Relaxed structures: Nb

One point defect at a time was put into pure Nb: Nb vacancy; H interstitial; N interstitial. The perfect cell has 32 atoms. Its lattice was held, and the atoms relaxed.

A neutral N interstitial in Nb (Im-3m), 32-atom cell, relaxed in PBE (Quantum ESPRESSO):
{"group": "I4/mmm", "cell": {"a": 9.361, "c": 13.239}, "sites": [["N", "2b", 0, 0, 0.5], ["Nb", "4e", 0, 0, 0.1149], ["Nb", "4e", 0, 0, 0.3453], ["Nb", "8g", 0, 0.5, 0.125], ["Nb", "8i", 0, 0.2581, 0], ["Nb", "8j", 0, 0.2367, 0.5], ["Nb", "16m", 0.2487, 0.2487, 0.3749], ["Nb", "16n", 0, 0.2546, 0.2438]]}
